Crystal record: HfTiGeSi3 (C2)

The starting structure is that of TiSi2 (Fddd), with 1/2 of the Ti replaced by Hf and 1/4 of the Si replaced by Ge in one ordered arrangement.

How was it computed?
The geometry is from PBEsol (420 eV cutoff) under symmetry constraints. Values from the machine-learned potential PET-OMat-S and r2SCAN follow a separate relaxation.

Computing times, on virtual CPUs of a shared Intel Xeon (Granite Rapids) server
Method | k-points | One run
PBEsol | 9×9×9 | 2.3 min on 2 CPUs
r2SCAN | 9×9×9 | 94 s on 2 CPUs
PET-OMat-S | n/a | under 1 s on 1 CPU
One run is the wall time to compute the 6-atom cell from scratch, at fixed geometry with those k-points, plus any analysis of its bands, orbitals and charges, which differs between methods.

The density of states is a broadened average over interpolated bands, and can be 20% or more from the value at the Fermi level itself.

Where are the atoms?
The crystal is monoclinic, C2 (No. 5), with a = 4.933 Å, b = 8.436 Å, c = 5.029 Å, β = 119.4°. Its sites are Si 2a (0, 0.158, 0), 2b (0, 0.914, 1/2), 2b (0, 0.589, 1/2); Ti 2a (0, 0.500, 0); Ge 2a (0, 0.839, 0); Hf 2b (0, 0.249, 1/2).

What is known of its stability?
At 0 K, PET-OMat-S finds no imaginary vibration in a supercell of 48 atoms.

What does the calculation predict?
Method | Formation energy (eV/atom) | Volume per atom (Å³) | Bulk modulus (GPa) | Density of states at E_F (states/eV per atom)
PBEsol | −0.579 | 15.20 | n/a | 0.35
PET-OMat-S | −0.452 | 15.72 | 127 | n/a
r2SCAN | −0.442 | 15.46 | n/a | 0.33

It has no band gap in PBEsol, and the states at the Fermi level are mainly Ti d and Hf d.